Relaxed structures: In2SbBr

Hydrostatic pressure was applied to In2SbBr. The atoms and the lattice relaxed at each pressure.

In2SbBr (P-6m2), unstable to distortion according to a learned potential, relaxed in PBE+D3(BJ) (VASP):
{"group": "P-6m2", "cell": {"a": 4.556, "c": 18.165}, "sites": [["Br", "2g", 0, 0, 0.1955], ["In", "2g", 0, 0, 0.4137], ["In", "2i", "2/3", "1/3", 0.1098], ["Sb", "2i", "2/3", "1/3", 0.3606]]}

In2SbBr (P-6m2), at 1.5 GPa, relaxed in PBE+D3(BJ) (VASP):
{"group": "P-6m2", "cell": {"a": 3.534, "c": 20.309}, "sites": [["Br", "2g", 0, 0, 0.1877], ["In", "2g", 0, 0, 0.4309], ["In", "2i", "2/3", "1/3", 0.0817], ["Sb", "2i", "2/3", "1/3", 0.322]]}
